Relaxed structures: Ti2NbAl5

In Ti2NbAl5, every Nb atom was replaced by Mo, Ta or W. Each began in the structure of Ti2NbAl5, and the atoms and the lattice relaxed within its symmetry.

Ti2NbAl5 (Pmm2), relaxed in r2SCAN (our DFT code):
{"group": "Pmm2", "cell": {"a": 3.901, "b": 4.017, "c": 8.135}, "sites": [["Al", "1a", 0, 0, 0.0026], ["Al", "1a", 0, 0, 0.4973], ["Al", "1c", 0.5, 0, 0.2424], ["Al", "1c", 0.5, 0, 0.7608], ["Al", "1d", 0.5, 0.5, 0.4964], ["Nb", "1b", 0, 0.5, 0.7327], ["Ti", "1b", 0, 0.5, 0.2656], ["Ti", "1d", 0.5, 0.5, 0.0022]]}

Ti2NbAl5 (Pmm2), relaxed in rev-vdW-DF2 (VASP):
{"group": "Pmm2", "cell": {"a": 3.899, "b": 4.018, "c": 8.153}, "sites": [["Al", "1a", 0, 0, 0.0025], ["Al", "1a", 0, 0, 0.4972], ["Al", "1c", 0.5, 0, 0.2414], ["Al", "1c", 0.5, 0, 0.762], ["Al", "1d", 0.5, 0.5, 0.4964], ["Nb", "1b", 0, 0.5, 0.7327], ["Ti", "1b", 0, 0.5, 0.2656], ["Ti", "1d", 0.5, 0.5, 0.0021]]}

Ti2NbAl5 (Pmm2), relaxed in MS-B86bl (VASP):
{"group": "Pmm2", "cell": {"a": 3.919, "b": 4.039, "c": 8.163}, "sites": [["Al", "1a", 0, 0, 0.0023], ["Al", "1a", 0, 0, 0.4981], ["Al", "1c", 0.5, 0, 0.2419], ["Al", "1c", 0.5, 0, 0.7608], ["Al", "1d", 0.5, 0.5, 0.4973], ["Nb", "1b", 0, 0.5, 0.7338], ["Ti", "1b", 0, 0.5, 0.2645], ["Ti", "1d", 0.5, 0.5, 0.0013]]}

Ti2NbAl5 (Pmm2), relaxed in r2SCAN+rVV10 (VASP):
{"group": "Pmm2", "cell": {"a": 3.898, "b": 4.01, "c": 8.122}, "sites": [["Al", "1a", 0, 0, 0.0029], ["Al", "1a", 0, 0, 0.497], ["Al", "1c", 0.5, 0, 0.2426], ["Al", "1c", 0.5, 0, 0.7609], ["Al", "1d", 0.5, 0.5, 0.4961], ["Nb", "1b", 0, 0.5, 0.7328], ["Ti", "1b", 0, 0.5, 0.2654], ["Ti", "1d", 0.5, 0.5, 0.0024]]}

Ti2NbAl5 (Pmm2), relaxed in HSE06 (our DFT code):
{"group": "Pmm2", "cell": {"a": 3.897, "b": 4.016, "c": 8.122}, "sites": [["Al", "1a", 0, 0, 0.003], ["Al", "1a", 0, 0, 0.4973], ["Al", "1c", 0.5, 0, 0.2407], ["Al", "1c", 0.5, 0, 0.7622], ["Al", "1d", 0.5, 0.5, 0.4959], ["Nb", "1b", 0, 0.5, 0.7323], ["Ti", "1b", 0, 0.5, 0.2654], ["Ti", "1d", 0.5, 0.5, 0.0032]]}

Ti2MoAl5 (Pmm2), relaxed in r2SCAN (our DFT code):
{"group": "Pmm2", "cell": {"a": 3.825, "b": 4.07, "c": 7.969}, "sites": [["Al", "1a", 0, 0, 0.5068], ["Al", "1a", 0, 0, 0.9973], ["Al", "1c", 0.5, 0, 0.2425], ["Al", "1c", 0.5, 0, 0.757], ["Al", "1d", 0.5, 0.5, 0.5029], ["Mo", "1b", 0, 0.5, 0.7333], ["Ti", "1b", 0, 0.5, 0.2661], ["Ti", "1d", 0.5, 0.5, 0.9941]]}

Ti2MoAl5 (Pmm2), relaxed in rev-vdW-DF2 (VASP):
{"group": "Pmm2", "cell": {"a": 3.832, "b": 4.071, "c": 7.983}, "sites": [["Al", "1a", 0, 0, 0.5065], ["Al", "1a", 0, 0, 0.9975], ["Al", "1c", 0.5, 0, 0.2415], ["Al", "1c", 0.5, 0, 0.7582], ["Al", "1d", 0.5, 0.5, 0.5027], ["Mo", "1b", 0, 0.5, 0.7336], ["Ti", "1b", 0, 0.5, 0.2661], ["Ti", "1d", 0.5, 0.5, 0.9939]]}

Ti2MoAl5 (Pmm2), relaxed in MS-B86bl (VASP):
{"group": "Pmm2", "cell": {"a": 3.856, "b": 4.096, "c": 7.974}, "sites": [["Al", "1a", 0, 0, 0.5075], ["Al", "1a", 0, 0, 0.9961], ["Al", "1c", 0.5, 0, 0.2418], ["Al", "1c", 0.5, 0, 0.7568], ["Al", "1d", 0.5, 0.5, 0.504], ["Mo", "1b", 0, 0.5, 0.7349], ["Ti", "1b", 0, 0.5, 0.2655], ["Ti", "1d", 0.5, 0.5, 0.9934]]}

Ti2MoAl5 (Pmm2), relaxed in r2SCAN+rVV10 (VASP):
{"group": "Pmm2", "cell": {"a": 3.818, "b": 4.062, "c": 7.954}, "sites": [["Al", "1a", 0, 0, 0.5067], ["Al", "1a", 0, 0, 0.9973], ["Al", "1c", 0.5, 0, 0.2427], ["Al", "1c", 0.5, 0, 0.7569], ["Al", "1d", 0.5, 0.5, 0.5027], ["Mo", "1b", 0, 0.5, 0.7333], ["Ti", "1b", 0, 0.5, 0.266], ["Ti", "1d", 0.5, 0.5, 0.9943]]}

Ti2MoAl5 (Pmm2), relaxed in HSE06 (our DFT code):
{"group": "Pmm2", "cell": {"a": 3.801, "b": 4.118, "c": 7.913}, "sites": [["Al", "1a", 0, 0, 0.5099], ["Al", "1a", 0, 0, 0.9954], ["Al", "1c", 0.5, 0, 0.2411], ["Al", "1c", 0.5, 0, 0.7582], ["Al", "1d", 0.5, 0.5, 0.503], ["Mo", "1b", 0, 0.5, 0.7325], ["Ti", "1b", 0, 0.5, 0.2662], ["Ti", "1d", 0.5, 0.5, 0.9937]]}

Ti2TaAl5 (Pmm2), relaxed in r2SCAN (our DFT code):
{"group": "Pmm2", "cell": {"a": 3.9, "b": 4.025, "c": 8.105}, "sites": [["Al", "1a", 0, 0, 0.0012], ["Al", "1a", 0, 0, 0.4984], ["Al", "1c", 0.5, 0, 0.2416], ["Al", "1c", 0.5, 0, 0.7606], ["Al", "1d", 0.5, 0.5, 0.4975], ["Ta", "1b", 0, 0.5, 0.7351], ["Ti", "1b", 0, 0.5, 0.2664], ["Ti", "1d", 0.5, 0.5, 0.9991]]}

Ti2TaAl5 (Pmm2), relaxed in rev-vdW-DF2 (VASP):
{"group": "Pmm2", "cell": {"a": 3.9, "b": 4.029, "c": 8.127}, "sites": [["Al", "1a", 0, 0, 0.0015], ["Al", "1a", 0, 0, 0.4982], ["Al", "1c", 0.5, 0, 0.2406], ["Al", "1c", 0.5, 0, 0.7618], ["Al", "1d", 0.5, 0.5, 0.4973], ["Ta", "1b", 0, 0.5, 0.7354], ["Ti", "1b", 0, 0.5, 0.2664], ["Ti", "1d", 0.5, 0.5, 0.9989]]}

Ti2TaAl5 (Pmm2), relaxed in MS-B86bl (VASP):
{"group": "Pmm2", "cell": {"a": 3.919, "b": 4.047, "c": 8.13}, "sites": [["Al", "1a", 0, 0, 0.0004], ["Al", "1a", 0, 0, 0.4995], ["Al", "1c", 0.5, 0, 0.241], ["Al", "1c", 0.5, 0, 0.7601], ["Al", "1d", 0.5, 0.5, 0.4984], ["Ta", "1b", 0, 0.5, 0.7365], ["Ti", "1b", 0, 0.5, 0.2653], ["Ti", "1d", 0.5, 0.5, 0.9988]]}

Ti2TaAl5 (Pmm2), relaxed in r2SCAN+rVV10 (VASP):
{"group": "Pmm2", "cell": {"a": 3.894, "b": 4.017, "c": 8.089}, "sites": [["Al", "1a", 0, 0, 0.0012], ["Al", "1a", 0, 0, 0.4983], ["Al", "1c", 0.5, 0, 0.2418], ["Al", "1c", 0.5, 0, 0.7604], ["Al", "1d", 0.5, 0.5, 0.4974], ["Ta", "1b", 0, 0.5, 0.7352], ["Ti", "1b", 0, 0.5, 0.2663], ["Ti", "1d", 0.5, 0.5, 0.9993]]}

Ti2TaAl5 (Pmm2), relaxed in HSE06 (our DFT code):
{"group": "Pmm2", "cell": {"a": 3.897, "b": 4.028, "c": 8.102}, "sites": [["Al", "1a", 0, 0, 0.0018], ["Al", "1a", 0, 0, 0.498], ["Al", "1c", 0.5, 0, 0.2402], ["Al", "1c", 0.5, 0, 0.7622], ["Al", "1d", 0.5, 0.5, 0.4963], ["Ta", "1b", 0, 0.5, 0.735], ["Ti", "1b", 0, 0.5, 0.2665], ["Ti", "1d", 0.5, 0.5, 0]]}

Ti2WAl5 (Pmm2), relaxed in r2SCAN (our DFT code):
{"group": "Pmm2", "cell": {"a": 3.845, "b": 4.069, "c": 7.937}, "sites": [["Al", "1a", 0, 0, 0.5075], ["Al", "1a", 0, 0, 0.9957], ["Al", "1c", 0.5, 0, 0.2418], ["Al", "1c", 0.5, 0, 0.757], ["Al", "1d", 0.5, 0.5, 0.5036], ["Ti", "1b", 0, 0.5, 0.2661], ["Ti", "1d", 0.5, 0.5, 0.9919], ["W", "1b", 0, 0.5, 0.7364]]}

Ti2WAl5 (Pmm2), relaxed in rev-vdW-DF2 (VASP):
{"group": "Pmm2", "cell": {"a": 3.853, "b": 4.072, "c": 7.951}, "sites": [["Al", "1a", 0, 0, 0.5071], ["Al", "1a", 0, 0, 0.9962], ["Al", "1c", 0.5, 0, 0.2407], ["Al", "1c", 0.5, 0, 0.7581], ["Al", "1d", 0.5, 0.5, 0.5033], ["Ti", "1b", 0, 0.5, 0.2661], ["Ti", "1d", 0.5, 0.5, 0.9916], ["W", "1b", 0, 0.5, 0.7369]]}

Ti2WAl5 (Pmm2), relaxed in MS-B86bl (VASP):
{"group": "Pmm2", "cell": {"a": 3.879, "b": 4.088, "c": 7.944}, "sites": [["Al", "1a", 0, 0, 0.5084], ["Al", "1a", 0, 0, 0.9943], ["Al", "1c", 0.5, 0, 0.241], ["Al", "1c", 0.5, 0, 0.7565], ["Al", "1d", 0.5, 0.5, 0.5049], ["Ti", "1b", 0, 0.5, 0.2654], ["Ti", "1d", 0.5, 0.5, 0.9911], ["W", "1b", 0, 0.5, 0.7382]]}

Ti2WAl5 (Pmm2), relaxed in r2SCAN+rVV10 (VASP):
{"group": "Pmm2", "cell": {"a": 3.837, "b": 4.061, "c": 7.912}, "sites": [["Al", "1a", 0, 0, 0.5076], ["Al", "1a", 0, 0, 0.9954], ["Al", "1c", 0.5, 0, 0.242], ["Al", "1c", 0.5, 0, 0.7567], ["Al", "1d", 0.5, 0.5, 0.5037], ["Ti", "1b", 0, 0.5, 0.2659], ["Ti", "1d", 0.5, 0.5, 0.9919], ["W", "1b", 0, 0.5, 0.7367]]}

Ti2WAl5 (Pmm2), relaxed in HSE06 (our DFT code):
{"group": "Pmm2", "cell": {"a": 3.822, "b": 4.109, "c": 7.905}, "sites": [["Al", "1a", 0, 0, 0.5097], ["Al", "1a", 0, 0, 0.9948], ["Al", "1c", 0.5, 0, 0.2404], ["Al", "1c", 0.5, 0, 0.7584], ["Al", "1d", 0.5, 0.5, 0.5027], ["Ti", "1b", 0, 0.5, 0.2664], ["Ti", "1d", 0.5, 0.5, 0.9921], ["W", "1b", 0, 0.5, 0.7355]]}
